Relaxed structures: Fe3B2

In Fe3B2 at 6 GPa, every Fe atom was replaced by Mn, Co or Ni. Each began in the structure of Fe3B2, and the atoms and the lattice relaxed at 6 GPa within its symmetry.

Fe3B2 (P4/mbm), at 6 GPa, spin-polarized, relaxed in PBEsol (VASP):
{"group": "P4/mbm", "cell": {"a": 5.401, "c": 2.809}, "sites": [["B", "4g", 0.121, 0.379, 0], ["Fe", "2a", 0, 0, 0], ["Fe", "4h", 0.17, 0.67, 0.5]]}

Mn3B2 (P4/mbm), at 6 GPa, spin-polarized, relaxed in PBEsol (VASP):
{"group": "P4/mbm", "cell": {"a": 5.367, "c": 2.881}, "sites": [["B", "4g", 0.1193, 0.3807, 0], ["Mn", "2a", 0, 0, 0], ["Mn", "4h", 0.172, 0.672, 0.5]]}

Co3B2 (P4/mbm), at 6 GPa, spin-polarized, relaxed in PBEsol (VASP):
{"group": "P4/mbm", "cell": {"a": 5.115, "c": 3.022}, "sites": [["B", "4g", 0.1254, 0.3746, 0], ["Co", "2a", 0, 0, 0], ["Co", "4h", 0.1698, 0.6698, 0.5]]}

Ni3B2 (P4/mbm), at 6 GPa, relaxed in PBEsol (VASP):
{"group": "P4/mbm", "cell": {"a": 5.335, "c": 2.842}, "sites": [["B", "4g", 0.123, 0.377, 0], ["Ni", "2a", 0, 0, 0], ["Ni", "4h", 0.1666, 0.6666, 0.5]]}
